Relaxed structures: MgHg2Te3

Films of MgHg2Te3 with (010) faces were cut to different thicknesses. Each has the bulk's composition, and bare surfaces. Indices refer to the conventional cell of the ordered crystal (Imm2). On the cubic axes of the simpler crystal in which Mg and Hg aren't told apart, (010) is of the type {110}. The in-plane lattice was held at the bulk's, and all atoms relaxed.

MgHg2Te3 (Imm2), relaxed in HSE06 (VASP):
{"group": "Imm2", "cell": {"a": 4.631, "b": 13.842, "c": 6.514}, "sites": [["Hg", "4d", 0, 0.3335, 0.0003], ["Mg", "2a", 0, 0, 0.9973], ["Te", "2b", 0, 0.5, 0.2572], ["Te", "4d", 0, 0.1646, 0.2475]]}

The (010) surface of MgHg2Te3 (Imm2), 6.9 Å film, relaxed in HSE06 (VASP):
6
Lattice="6.5139 0 0 0 4.6315 0 0 0 17.5885" pbc="T T F"
Te 1.619 2.316 6.343
Hg 0.275 0 7.015
Te 4.608 0 8.794
Mg 3.003 2.316 8.794
Hg 0.275 0 10.574
Te 1.619 2.316 11.245

The (010) surface of MgHg2Te3 (Imm2), 6.9 Å film, relaxed in PBEsol (VASP):
6
Lattice="6.4576 0 0 0 4.6142 0 0 0 17.5885" pbc="T T F"
Te 1.606 2.307 6.334
Hg 0.291 0 7.058
Te 4.555 0 8.794
Mg 2.952 2.307 8.794
Hg 0.291 0 10.531
Te 1.606 2.307 11.254

The (010) surface of MgHg2Te3 (Imm2), 6.9 Å film, relaxed in r2SCAN (VASP):
6
Lattice="6.509 0 0 0 4.6447 0 0 0 17.5885" pbc="T T F"
Te 1.62 2.322 6.341
Hg 0.285 0 7.039
Te 4.583 0 8.794
Mg 2.997 2.322 8.794
Hg 0.285 0 10.55
Te 1.62 2.322 11.248

The (010) surface of MgHg2Te3 (Imm2), 13.8 Å film, relaxed in HSE06 (VASP):
12
Lattice="6.5139 0 0 0 4.6315 0 0 0 24.4718" pbc="T T F"
Te 1.665 2.316 6.294
Hg 0.38 0 7.103
Mg 3.163 2.316 8.634
Te 4.724 0 8.853
Te 1.558 2.316 10.982
Hg 6.423 0 11.185
Hg 3.166 2.316 13.287
Te 4.815 0 13.49
Te 1.467 2.316 15.618
Mg 6.42 0 15.837
Hg 3.637 2.316 17.369
Te 4.922 0 18.178

The (010) surface of MgHg2Te3 (Imm2), 13.8 Å film, relaxed in PBEsol (VASP):
12
Lattice="6.4576 0 0 0 4.6142 0 0 0 24.4718" pbc="T T F"
Te 1.636 2.307 6.302
Hg 0.387 0 7.166
Mg 3.128 2.307 8.639
Te 4.68 0 8.9
Te 1.544 2.307 10.985
Hg 6.383 0 11.205
Hg 3.154 2.307 13.267
Te 4.773 0 13.486
Te 1.451 2.307 15.572
Mg 6.357 0 15.833
Hg 3.616 2.307 17.305
Te 4.865 0 18.17

The (010) surface of MgHg2Te3 (Imm2), 13.8 Å film, relaxed in r2SCAN (VASP):
12
Lattice="6.509 0 0 0 4.6447 0 0 0 24.4718" pbc="T T F"
Te 1.664 2.322 6.287
Hg 0.393 0 7.132
Mg 3.167 2.322 8.624
Te 4.707 0 8.865
Te 1.553 2.322 10.963
Hg 6.416 0 11.204
Hg 3.162 2.322 13.268
Te 4.808 0 13.509
Te 1.452 2.322 15.607
Mg 6.421 0 15.848
Hg 3.648 2.322 17.34
Te 4.918 0 18.185

The (010) surface of MgHg2Te3 (Imm2), 20.6 Å film, relaxed in HSE06 (VASP):
18
Lattice="6.5139 0 0 0 4.6315 0 0 0 31.355" pbc="T T F"
Te 1.707 2.316 6.277
Hg 0.414 0 7.064
Mg 3.184 2.316 8.634
Te 4.751 0 8.807
Te 1.596 2.316 10.993
Hg 6.457 0 11.115
Hg 3.18 2.316 13.343
Te 4.831 0 13.418
Mg 6.482 0 15.678
Te 1.531 2.316 15.678
Te 4.831 0 17.937
Hg 3.18 2.316 18.012
Hg 6.457 0 20.24
Te 1.596 2.316 20.362
Te 4.751 0 22.548
Mg 3.184 2.316 22.721
Hg 0.414 0 24.291
Te 1.707 2.316 25.078

The (010) surface of MgHg2Te3 (Imm2), 20.6 Å film, relaxed in PBEsol (VASP):
18
Lattice="6.4576 0 0 0 4.6142 0 0 0 31.355" pbc="T T F"
Te 1.68 2.307 6.312
Hg 0.421 0 7.15
Mg 3.144 2.307 8.669
Te 4.704 0 8.868
Te 1.579 2.307 11.026
Hg 6.41 0 11.151
Te 4.785 0 13.429
Hg 3.159 2.307 13.354
Mg 6.435 0 15.678
Te 1.533 2.307 15.678
Te 4.785 0 17.926
Hg 3.159 2.307 18.001
Hg 6.41 0 20.204
Te 1.579 2.307 20.329
Te 4.704 0 22.487
Mg 3.144 2.307 22.686
Hg 0.421 0 24.205
Te 1.68 2.307 25.043

The (010) surface of MgHg2Te3 (Imm2), 20.6 Å film, relaxed in r2SCAN (VASP):
18
Lattice="6.509 0 0 0 4.6447 0 0 0 31.355" pbc="T T F"
Te 1.708 2.322 6.269
Hg 0.428 0 7.089
Mg 3.186 2.322 8.625
Te 4.734 0 8.811
Te 1.595 2.322 10.976
Hg 6.452 0 11.123
Hg 3.171 2.322 13.333
Te 4.827 0 13.426
Mg 6.484 0 15.678
Te 1.522 2.322 15.678
Te 4.827 0 17.929
Hg 3.171 2.322 18.022
Hg 6.452 0 20.232
Te 1.595 2.322 20.379
Te 4.734 0 22.544
Mg 3.186 2.322 22.73
Hg 0.428 0 24.266
Te 1.708 2.322 25.086
